Relaxed structures: NaNbS3

In NaNbS3, every Nb atom was replaced by V, Sb or Ta. Each began in the structure of NaNbS3, and the atoms and the lattice relaxed within its symmetry.

NaVS3 (R3c), held on the lattice of NaNbS3, relaxed in PBEsol (GPAW):
{"group": "R3c", "cell": {"a": 6.656, "c": 16.391}, "sites": [["Na", "6a", 0, 0, 0.2675], ["S", "18b", 0.0934, 0.336, 0.5935], ["V", "6a", 0, 0, 0.4803]]}
